Relaxed structures: GaScO3

Films of GaScO3 were cut with (001) or (100) faces. Each has the bulk's composition, and bare surfaces. Indices refer to the conventional cell of the ordered crystal (C2/m). The in-plane lattice was held at the bulk's, and all atoms relaxed.

The (001) surface of GaScO3 (C2/m), 11.7 Å film, relaxed in PBE (Quantum ESPRESSO):
20
Lattice="6.6712 0 0 -0.7644 3.1008 0 0 0 23.9283" pbc="T T F"
O 4.189 2.677 6.668
O 0.505 1.769 7.205
Ga 5.76 3.065 7.505
Sc 2.574 2.279 7.564
O 3.089 0.762 8.719
O 5.41 2.978 9.423
Ga 2.556 0.63 10.496
O 1.241 1.951 10.603
Sc 5.873 1.448 10.693
O 3.977 0.98 11.646
O 5.694 3.048 12.282
Sc 3.797 2.581 13.235
O 1.757 2.078 13.325
Ga 1.207 0.298 13.432
O 4.26 1.05 14.505
O 0.674 0.166 15.21
Ga 3.91 0.964 16.424
Sc 0.425 1.749 16.365
O 2.494 2.259 16.724
O 5.481 1.351 17.26
